Computed properties of Cu2NiGeS4 (I-4)

Cu2NiGeS4 was modelled from Cu2ZnGeS4 (I-4) by replacing Zn by Ni.

How was it computed?
We optimised the atoms and lattice with plane-wave r2SCAN in our DFT code, keeping the symmetry. For comparison we relaxed it with PBEsol (our DFT code).

Computing times, on virtual CPUs of a shared AMD EPYC server
Method | k-points | One run
r2SCAN (our DFT code) | 9×9×9 | 1.8 min on 1 CPU
PBEsol (our DFT code) | 9×9×9 | 87 s on 1 CPU
r2SCAN+rVV10 (our DFT code) | 9×9×9 | 88 s on 1 CPU
HSE06 (VASP) | 5×5×5 | not given
RPA@r2SCAN (VASP) | n/a | not given
One run is the wall time to compute the 8-atom cell from scratch, at fixed geometry with those k-points, plus any analysis of its bands, orbitals and charges, which differs between methods. The RPA's time for a cell covers about twenty starts of its program, on the primitive cell and several k-meshes, which count as one run.

The properties listed below are for a state with no moment on Ni. The formation energy's elemental references include the S8 molecule. The density of states is a broadened average over interpolated bands, and can be 20% or more from the value at the Fermi level itself.

Where are the atoms?
data_Cu2NiGeS4
_symmetry_space_group_name_H-M 'I-4'
_symmetry_Int_Tables_number 82
_cell_length_a 5.167
_cell_length_b 5.167
_cell_length_c 10.516
_cell_angle_alpha 90
_cell_angle_beta 90
_cell_angle_gamma 90
loop_
_atom_site_label
_atom_site_fract_x
_atom_site_fract_y
_atom_site_fract_z
S1 0.2563 0.2566 0.122
Cu1 0 0 0
Cu2 0.5 0 0.25
Ni1 0 0 0.5
Ge1 0 0.5 0.25

What does the calculation predict?
Property | Method and value
Formation energy (eV/atom) | r2SCAN gives −0.413, PBEsol gives −0.371
Volume per atom (Å³) | r2SCAN gives 17.55, PBEsol gives 17.19
Density of states at E_F (states/eV per atom) | r2SCAN gives 0.76, PBEsol gives 0.72
Highest phonon at Γ (cm⁻¹) | r2SCAN gives 347, PBEsol gives 345

It has no band gap in r2SCAN, and the states at the Fermi level are mainly Ni d and S p. The hybrid HSE06 in our DFT code has no result, as its electronic state failed the program's own checks.

What has been measured?
The measured band gap is 1.8 eV (quoted by Nematov, 2024; on deposited layers), while HSE06 gives 0.00 eV.

What is known of its stability?
At 0 K, r2SCAN finds no imaginary vibration at the zone centre. The RPA's numerical error is about 5 meV per atom in a crystal with a clear gap and 15 in one without, or at times three times that, so it doesn't resolve smaller differences. Its formation energies count from magnetic elements whose own energies can be 0.1 to 0.2 eV per atom off. In RPA@r2SCAN (VASP), at the r2SCAN geometry, this crystal's formation energy from the elements is −0.431 eV/atom.